Relaxed structures: YNi2Si2

The amount of Cu in YNi2Si2 was varied, by putting it in place of one Ni atom in cells of 25 and 10 atoms. In each cell the atoms and the lattice relaxed.

Cu substituting for Ni in YNi2Si2 (I4/mmm), 10% Cu, relaxed in PBE (GPAW):
{"group": "I-4", "cell": {"a": 8.887, "c": 9.58}, "sites": [["Cu", "2c", 0, 0.5, 0.25], ["Ni", "2d", 0, 0.5, 0.75], ["Ni", "8g", 0.0989, 0.7996, 0.749], ["Ni", "8g", 0.1004, 0.8002, 0.2506], ["Si", "4e", 0, 0, 0.3732], ["Si", "8g", 0.1002, 0.2999, 0.8726], ["Si", "8g", 0.1021, 0.2951, 0.1243], ["Y", "2a", 0, 0, 0], ["Y", "8g", 0.0996, 0.3003, 0.5002]]}

Cu substituting for Ni in YNi2Si2 (I4/mmm), 10% Cu, relaxed in PBEsol (VASP):
{"group": "I-4", "cell": {"a": 8.784, "c": 9.478}, "sites": [["Cu", "2c", 0, 0.5, 0.25], ["Ni", "2d", 0, 0.5, 0.75], ["Ni", "8g", 0.099, 0.7996, 0.749], ["Ni", "8g", 0.1004, 0.8002, 0.2506], ["Si", "4e", 0, 0, 0.3727], ["Si", "8g", 0.1001, 0.2999, 0.8723], ["Si", "8g", 0.102, 0.2954, 0.1249], ["Y", "2a", 0, 0, 0], ["Y", "8g", 0.0996, 0.3003, 0.5001]]}

Cu substituting for Ni in YNi2Si2 (I4/mmm), 10% Cu, relaxed in LDA (SIESTA):
{"group": "I-4", "cell": {"a": 8.711, "c": 9.411}, "sites": [["Cu", "2c", 0, 0.5, 0.25], ["Ni", "2d", 0, 0.5, 0.75], ["Ni", "8g", 0.0988, 0.7995, 0.7489], ["Ni", "8g", 0.1004, 0.8002, 0.2506], ["Si", "4e", 0, 0, 0.3731], ["Si", "8g", 0.1001, 0.2998, 0.8727], ["Si", "8g", 0.1021, 0.2952, 0.1246], ["Y", "2a", 0, 0, 0], ["Y", "8g", 0.0996, 0.3004, 0.5]]}

Cu substituting for Ni in YNi2Si2 (I4/mmm), 25% Cu, relaxed in PBE (GPAW):
10
Lattice="1.9893 -1.9893 4.8242 -1.9893 1.9893 4.8242 -3.9724 -3.9724 0" pbc="T T T"
Y -3.969 -3.969 0
Si -1.985 -1.943 1.2
Cu -1.985 -3.974 2.412
Ni -3.974 -1.985 2.412
Ni 0.002 -1.988 2.412
Ni -1.988 0.002 2.412
Si -0.043 -0.001 3.624
Y -1.99 -1.99 4.824
Si -0.001 -0.043 6.024
Si -1.943 -1.985 8.448

Cu substituting for Ni in YNi2Si2 (I4/mmm), 25% Cu, relaxed in PBEsol (VASP):
10
Lattice="1.9653 -1.9653 4.7729 -1.9653 1.9653 4.7729 -3.9251 -3.9251 0" pbc="T T T"
Y -3.921 -3.921 0
Si -1.961 -1.922 1.192
Cu -1.961 -3.926 2.386
Ni -3.926 -1.961 2.386
Ni 0.001 -1.964 2.386
Ni -1.964 0.001 2.386
Si -0.04 -0.001 3.58
Y -1.966 -1.966 4.773
Si -0.001 -0.04 5.965
Si -1.922 -1.961 8.353

Cu substituting for Ni in YNi2Si2 (I4/mmm), 25% Cu, relaxed in r2SCAN (VASP):
10
Lattice="1.9796 -1.9796 4.786 -1.9796 1.9796 4.786 -3.9503 -3.9503 0" pbc="T T T"
Y -3.946 -3.946 0
Si -1.973 -1.933 1.201
Cu -1.973 -3.953 2.393
Ni -3.953 -1.973 2.393
Ni 0.002 -1.977 2.393
Ni -1.977 0.002 2.393
Si -0.042 -0.002 3.585
Y -1.98 -1.98 4.786
Si -0.002 -0.042 5.987
Si -1.933 -1.973 8.371

Cu substituting for Ni in YNi2Si2 (I4/mmm), 25% Cu, relaxed in LDA (SIESTA):
10
Lattice="1.9496 -1.9496 4.7332 -1.9496 1.9496 4.7332 -3.8948 -3.8948 0" pbc="T T T"
Y -3.891 -3.891 0
Si -1.946 -1.906 1.181
Cu -1.946 -3.896 2.367
Ni -3.896 -1.946 2.367
Ni 0.001 -1.949 2.367
Ni -1.949 0.001 2.367
Si -0.041 -0.001 3.553
Y -1.951 -1.951 4.733
Si -0.001 -0.041 5.914
Si -1.906 -1.946 8.286
